Computed properties of In3BiSSeTe4 (Cm)

In3BiSSeTe4 was built from Sb4SSeTe4 (Cm; itself made from Sb2SeTe2 by substitution) by replacing Sb by Bi, then replacing Bi by In, then replacing 25% of the In by Bi in an ordered pattern.

Method
Our DFT code relaxed the cell in r2SCAN+D3(BJ), with our DFT code's soft PAW datasets, plane waves to 500 eV, Gaussian smearing of 0.1 eV. That geometry also served for OFR2 (VASP). A copy was also relaxed with rVV10 (our DFT code).

Computing times, on virtual CPUs of a shared AMD EPYC server
Method | k-points | One run
r2SCAN+D3(BJ) (our DFT code) | 7×4×7 | 4.1 min on 1 CPU
r2SCAN+D3(BJ) (VASP) | 7×4×7 | not given
rVV10 (our DFT code) | 7×4×7 | 2.6 min on 1 CPU
r2SCAN (VASP) | 7×4×7 | not given
OFR2 (VASP) | 7×4×7 | not given
One run is the wall time to compute the 10-atom cell from scratch, at fixed geometry with those k-points, plus any analysis of its bands, orbitals and charges, which differs between methods.

The formation energy's elemental references include the S8 molecule. OFR2 is an orbital-free form of r2SCAN, made for metals, which takes the density's Laplacian in place of the kinetic energy density. The density of states is a broadened average over interpolated bands, and can be 20% or more from the value at the Fermi level itself.

Structure
{"space_group": "Cm (No. 8)", "abc_angstrom": [19.901, 4.147, 7.179], "angles": [90, 96.63, 90], "sites": [["S", "2a", 0.8354, 0, 0.6109], ["Se", "2a", 0.3306, 0, 0.1117], ["Bi", "2a", 0.5996, 0, 0.1977], ["In", "2a", 0.8939, 0, 0.305], ["In", "2a", 0.0965, 0, 0.7046], ["In", "2a", 0.3923, 0, 0.791], ["Te", "2a", 0.1845, 0, 0.4069], ["Te", "2a", 0.4934, 0, 0.5055], ["Te", "2a", 0.6816, 0, 0.8833], ["Te", "2a", 0.9923, 0, 0.9833]]}

Properties
Property | r2SCAN+D3(BJ) | rVV10 | OFR2
Formation energy (eV/atom) | −0.425 | −0.295 | n/a
Volume per atom (Å³) | 29.43 | 30.51 | n/a
Density of states within 0.4 eV of E_F (states/eV per atom) | 0.27 | 0.40 | 0.33

It has no band gap in r2SCAN+D3(BJ), and the states at the Fermi level are mainly Te p.